TiRuAgGa (I-4m2)

TiRuAgGa was derived from TiRuAgAl (I-4m2; itself made from TiAl3 by substitution) by replacing Al by Ga.

Structure relaxed by PBEsol in a DFT program. Relaxed separately: the machine-learned potential PET-MAD-S 1.6.

Computing times, on virtual CPUs of a shared Intel Xeon (Granite Rapids) server
Method | k-points | One run
PBEsol | 10×10×10 | 42 s on 1 CPU
r2SCAN | 10×10×10 | 85 s on 1 CPU
PET-MAD-S 1.6 | n/a | under 1 s on 1 CPU
One run is the wall time to compute the 4-atom cell from scratch, at fixed geometry with those k-points, plus any analysis of its bands, orbitals and charges, which differs between methods.

The plasma energy is the unscreened one, from the bands' slopes on the Fermi surface, which was sampled on a fine grid of its own, and not on the k-mesh. It is not the plasmon's energy, which is shifted by transitions between bands. Among metals that have been measured, Drude fits to optical data mostly come within 10% of such values for simple and noble metals. They are up to about 40% lower for transition metals and their compounds, and lower still for strongly correlated ones. The mean over directions is a root mean square. The product ρλ of resistivity and mean free path follows from the Fermi surface alone, which was sampled on a fine grid of its own, and not on the k-mesh. It assumes one mean free path λ for all electrons, and gives neither ρ nor λ by itself. The smaller it is, the less resistivity a thin film's or wire's surfaces add. As a guide to real films it is rough: among metals that have been measured, fits to resistivity against thickness match it for some, and are larger for most, at times tenfold. The mean over directions is a harmonic one, and can be far from the value in any one direction: here the values in the basal plane and along c differ by a factor of up to 1.7.

The crystal is tetragonal (I-4m2). Its primitive cell in JSON:
{"lattice_angstrom": [[0.0, -3.7566, 0.0], [-3.7566, 0.0, 0.0], [1.8783, -1.8783, -4.1808]], "species": ["Ga", "Ti", "Ru", "Ag"], "fractional": [[0.75, 0.75, 0.5], [0.0, 0.0, 0.0], [0.5, 0.5, 0.0], [0.25, 0.25, 0.5]]}

At 0 K, PBEsol finds an imaginary vibration in a supercell of 108 atoms, which may only come from too few k-points.

Formation energy (eV/atom): PBEsol gives −0.248, PET-MAD-S 1.6 gives −0.243
Volume per atom (Å³): PBEsol gives 14.75, PET-MAD-S 1.6 gives 15.06
Drude plasma energy (mean over directions), in eV: PBEsol gives 4.49
Resistivity times mean free path, ρλ (mean over directions), in 10⁻¹⁶ Ω m²: PBEsol gives 11.2

It has no band gap in PBEsol, and the states at the Fermi level are mainly Ti d and Ru d.